Relaxed structures: AlP

In AlP, one Al atom in 27 was replaced by Zn, Ge or Cd. All runs used one cell of 54 atoms, in which the atoms and the lattice relaxed.

Ge substituting for Al in AlP (F-43m), 1 in 27, relaxed in PBE (Quantum ESPRESSO):
{"group": "F-43m", "cell": {"a": 16.507}, "sites": [["Al", "16e", 0.1665, 0.1665, 0.6665], ["Al", "16e", 0.1668, 0.1668, 0.3332], ["Al", "24f", 0, 0, 0.3337], ["Al", "48h", 0.0012, 0.1673, 0.1673], ["Ge", "4a", 0, 0, 0], ["P", "4c", 0.25, 0.25, 0.25], ["P", "16e", 0.0833, 0.0833, 0.5833], ["P", "16e", 0.0838, 0.0838, 0.9162], ["P", "24g", 0.0837, 0.25, 0.75], ["P", "48h", 0.0833, 0.0833, 0.2503]]}

Cd substituting for Al in AlP (F-43m), 1 in 27, spin-polarized, relaxed in PBE (Quantum ESPRESSO):
{"group": "F-43m", "cell": {"a": 16.562}, "sites": [["Al", "16e", 0.1666, 0.1666, 0.6666], ["Al", "16e", 0.1666, 0.1666, 0.3334], ["Al", "24f", 0, 0, 0.3332], ["Al", "48h", 0.0002, 0.1672, 0.8328], ["Cd", "4a", 0, 0, 0], ["P", "4c", 0.25, 0.25, 0.25], ["P", "16e", 0.0833, 0.0833, 0.5833], ["P", "16e", 0.0883, 0.0883, 0.9117], ["P", "24g", 0.0835, 0.25, 0.75], ["P", "48h", 0.0833, 0.0833, 0.25]]}
